Crystal record: AuIn2Cu2Sb (R-3m)

This crystal was built from AuIn2Sn2Sb (R-3m; itself made from AuIn2 by substitution) by replacing Sn by Cu.

Method
The geometry is from PBEsol (our DFT code, 420 eV cutoff) under symmetry constraints. Values from the machine-learned potential PET-OMAD-S follow a separate relaxation.

Computing times, on virtual CPUs of a shared AMD EPYC server
Method | k-points | One run
PBEsol (our DFT code) | 9×9×9 | 43 s on 1 CPU
r2SCAN (our DFT code) | 9×9×9 | 63 s on 1 CPU
HSE06 (our DFT code) | 7×7×7 | 43 s on 6 CPUs
PET-OMAD-S | n/a | under 1 s on 1 CPU
One run is the wall time to compute the 6-atom cell from scratch, at fixed geometry with those k-points, plus any analysis of its bands, orbitals and charges, which differs between methods.

An atom moved by 1.3 Å as the cell relaxed, so its bonds may not be those that it was built with. The cell's proportions changed by 53% as it relaxed. The plasma energy is the unscreened one, from the bands' slopes on the Fermi surface, which was sampled on a fine grid of its own, and not on the k-mesh. It is not the plasmon's energy, which is shifted by transitions between bands. Among metals that have been measured, Drude fits to optical data mostly come within 10% of such values for simple and noble metals. They are up to about 40% lower for transition metals and their compounds, and lower still for strongly correlated ones. The mean over directions is a root mean square. Spin-orbit coupling can matter with Au: in tests on metals with 5d elements, it lowered the plasma energy by 5% typically and 17% at most. The product ρλ of resistivity and mean free path follows from the Fermi surface alone, which was sampled on a fine grid of its own, and not on the k-mesh. It assumes one mean free path λ for all electrons, and gives neither ρ nor λ by itself. The smaller it is, the less resistivity a thin film's or wire's surfaces add. As a guide to real films it is rough: among metals that have been measured, fits to resistivity against thickness match it for some, and are larger for most, at times tenfold. The mean over directions is a harmonic one. Spin-orbit coupling can matter with Au: in tests on W and Pt, it raised ρλ by 10 to 25%.

Structure
The crystal is trigonal (R-3m). Its primitive cell in fractional coordinates:
a, b, c = 4.25, 4.25, 7.9 Å; α, β, γ = 90°, 105.6°, 60°
In 0.5459 0.7271 0.8188
In 0.4541 0.2729 0.1812
Cu 0.2366 0.8817 0.3549
Cu 0.7634 0.1183 0.6451
Sb 0 0.5 0.5
Au 0 0 0

Properties
Property | PBEsol | PET-OMAD-S
Formation energy (eV/atom) | −0.037 | −0.033
Volume per atom (Å³) | 19.58 | 19.57
Drude plasma energy (mean over directions), in eV | 6.80 | n/a
Resistivity times mean free path, ρλ (mean over directions), in 10⁻¹⁶ Ω m² | 11.4 | n/a

It has no band gap in PBEsol. It has none in HSE06 either. OptPBE-vdW in the program VASP disagrees on the volume per atom, giving 21.28 Å³.

Stability
At 0 K, PBEsol finds an imaginary vibration in a supercell of 384 atoms, which may only come from too few k-points, though PBEsol in the program VASP finds no imaginary vibration at the zone centre.